Relaxed structures: Cd4PbTe5

In Cd4PbTe5, every Cd atom was replaced by Zn or Hg. Each began in the structure of Cd4PbTe5, and the atoms and the lattice relaxed within its symmetry.

Hg4PbTe5 (R-3m), unstable to distortion according to a learned potential, relaxed in PBEsol:
{"group": "R-3m", "cell": {"a": 4.287, "c": 53.188}, "sites": [["Hg", "6c", 0, 0, 0.199], ["Hg", "6c", 0, 0, 0.4033], ["Pb", "3a", 0, 0, 0], ["Te", "3b", 0, 0, 0.5], ["Te", "6c", 0, 0, 0.1013], ["Te", "6c", 0, 0, 0.2965]]}

Hg4PbTe5 (R-3m), held on the lattice of Cd4PbTe5, relaxed in r2SCAN:
{"group": "R-3m", "cell": {"a": 4.356, "c": 53.514}, "sites": [["Hg", "6c", 0, 0, 0.1988], ["Hg", "6c", 0, 0, 0.4035], ["Pb", "3a", 0, 0, 0], ["Te", "3b", 0, 0, 0.5], ["Te", "6c", 0, 0, 0.101], ["Te", "6c", 0, 0, 0.2969]]}

Hg4PbTe5 (R-3m), held on the lattice of Cd4PbTe5, relaxed in PBEsol:
{"group": "R-3m", "cell": {"a": 4.296, "c": 52.776}, "sites": [["Hg", "6c", 0, 0, 0.199], ["Hg", "6c", 0, 0, 0.4033], ["Pb", "3a", 0, 0, 0], ["Te", "3b", 0, 0, 0.5], ["Te", "6c", 0, 0, 0.1013], ["Te", "6c", 0, 0, 0.2965]]}
